Relaxed structures: Cd3ZnTe4

In Cd3ZnTe4, a fraction x of the Cd atoms was replaced by Mg. Every composition used one cell of 8 atoms with 3 of these sites, and the atoms and the lattice relaxed.

Cd3ZnTe4 (Cm), relaxed in PBEsol (VASP):
{"group": "Cm", "cell": {"a": 16.739, "b": 4.503, "c": 7.81, "beta": 117.68}, "sites": [["Cd", "2a", 0.0059, 0.5, 0.171], ["Cd", "2a", 0.2487, 0.5, 0.081], ["Cd", "2a", 0.497, 0.5, 0.664], ["Te", "2a", 0.1865, 0, 0.8398], ["Te", "2a", 0.1953, 0.5, 0.3753], ["Te", "2a", 0.4291, 0, 0.7658], ["Te", "2a", 0.4374, 0.5, 0.2674], ["Zn", "2a", 0.25, 0, 0.5857]]}

Cd3ZnTe4 (Cm), relaxed in LDA (CP2K):
{"group": "Cm", "cell": {"a": 16.636, "b": 4.47, "c": 7.754, "beta": 117.64}, "sites": [["Cd", "2a", 0.0059, 0.5, 0.1706], ["Cd", "2a", 0.2487, 0.5, 0.0815], ["Cd", "2a", 0.4974, 0.5, 0.6646], ["Te", "2a", 0.1867, 0, 0.8396], ["Te", "2a", 0.1952, 0.5, 0.3758], ["Te", "2a", 0.4288, 0, 0.7652], ["Te", "2a", 0.4373, 0.5, 0.2674], ["Zn", "2a", 0.25, 0, 0.5853]]}

MgCd2ZnTe4 (Cm), relaxed in PBEsol (VASP):
{"group": "Cm", "cell": {"a": 16.713, "b": 4.494, "c": 7.792, "beta": 117.7}, "sites": [["Cd", "2a", 0.005, 0.5, 0.8399], ["Cd", "2a", 0.2496, 0.5, 0.4186], ["Mg", "2a", 0.4969, 0.5, 0.3273], ["Te", "2a", 0.1855, 0, 0.5334], ["Te", "2a", 0.195, 0.5, 0.0163], ["Te", "2a", 0.4296, 0, 0.0954], ["Te", "2a", 0.4384, 0.5, 0.6042], ["Zn", "2a", 0.2502, 0, 0.9149]]}

MgCd2ZnTe4 (Cm), relaxed in LDA (CP2K):
{"group": "Cm", "cell": {"a": 16.628, "b": 4.464, "c": 7.737, "beta": 117.64}, "sites": [["Cd", "2a", 0.005, 0.5, 0.8404], ["Cd", "2a", 0.2493, 0.5, 0.4165], ["Mg", "2a", 0.4978, 0.5, 0.3289], ["Te", "2a", 0.1864, 0, 0.5343], ["Te", "2a", 0.1946, 0.5, 0.0146], ["Te", "2a", 0.429, 0, 0.0953], ["Te", "2a", 0.4379, 0.5, 0.6048], ["Zn", "2a", 0.2501, 0, 0.9152]]}

Mg2CdZnTe4 (Cm), relaxed in PBEsol (VASP):
{"group": "Cm", "cell": {"a": 16.659, "b": 4.487, "c": 7.785, "beta": 117.73}, "sites": [["Cd", "2a", 0.4976, 0.5, 0.6626], ["Mg", "2a", 0.0046, 0.5, 0.1715], ["Mg", "2a", 0.2487, 0.5, 0.0818], ["Te", "2a", 0.1882, 0, 0.8437], ["Te", "2a", 0.1942, 0.5, 0.3731], ["Te", "2a", 0.43, 0, 0.7685], ["Te", "2a", 0.4366, 0.5, 0.2633], ["Zn", "2a", 0.2502, 0, 0.5855]]}

Mg2CdZnTe4 (Cm), relaxed in LDA (CP2K):
{"group": "Cm", "cell": {"a": 16.582, "b": 4.46, "c": 7.741, "beta": 117.66}, "sites": [["Cd", "2a", 0.4979, 0.5, 0.6651], ["Mg", "2a", 0.0047, 0.5, 0.1712], ["Mg", "2a", 0.2489, 0.5, 0.0813], ["Te", "2a", 0.1882, 0, 0.842], ["Te", "2a", 0.1944, 0.5, 0.3735], ["Te", "2a", 0.4291, 0, 0.7674], ["Te", "2a", 0.4369, 0.5, 0.2654], ["Zn", "2a", 0.2499, 0, 0.584]]}

Mg3ZnTe4 (Cm), relaxed in PBEsol (VASP):
{"group": "Cm", "cell": {"a": 16.617, "b": 4.476, "c": 7.787, "beta": 117.85}, "sites": [["Mg", "2a", 0.0038, 0.5, 0.1699], ["Mg", "2a", 0.2492, 0.5, 0.0811], ["Mg", "2a", 0.4968, 0.5, 0.6628], ["Te", "2a", 0.1868, 0, 0.8418], ["Te", "2a", 0.1943, 0.5, 0.3723], ["Te", "2a", 0.4311, 0, 0.7675], ["Te", "2a", 0.4376, 0.5, 0.2684], ["Zn", "2a", 0.2504, 0, 0.5861]]}

Mg3ZnTe4 (Cm), relaxed in LDA (CP2K):
{"group": "Cm", "cell": {"a": 16.562, "b": 4.45, "c": 7.742, "beta": 117.78}, "sites": [["Mg", "2a", 0.0043, 0.5, 0.1704], ["Mg", "2a", 0.2491, 0.5, 0.0812], ["Mg", "2a", 0.4973, 0.5, 0.6641], ["Te", "2a", 0.187, 0, 0.8406], ["Te", "2a", 0.1944, 0.5, 0.3732], ["Te", "2a", 0.4301, 0, 0.7667], ["Te", "2a", 0.4376, 0.5, 0.2687], ["Zn", "2a", 0.2502, 0, 0.585]]}
